Relaxed structures: Pt2NiCu3

In Pt2NiCu3, every Pt atom was replaced by Co, Ru or Ir. Each began in the structure of Pt2NiCu3, and the atoms and the lattice relaxed within its symmetry.

Co2NiCu3 (P-3m1), spin-polarized, relaxed in PBE (VASP):
{"group": "P-3m1", "cell": {"a": 2.512, "c": 12.524}, "sites": [["Co", "2d", "1/3", "2/3", 0.6607], ["Cu", "1a", 0, 0, 0], ["Cu", "2d", "1/3", "2/3", 0.1706], ["Ni", "1b", 0, 0, 0.5]]}

Co2NiCu3 (P-3m1), held on the lattice of Pt2NiCu3, spin-polarized, relaxed in PBE (VASP):
{"group": "P-3m1", "cell": {"a": 2.691, "c": 12.727}, "sites": [["Co", "2d", "1/3", "2/3", 0.6587], ["Cu", "1a", 0, 0, 0], ["Cu", "2d", "1/3", "2/3", 0.1723], ["Ni", "1b", 0, 0, 0.5]]}
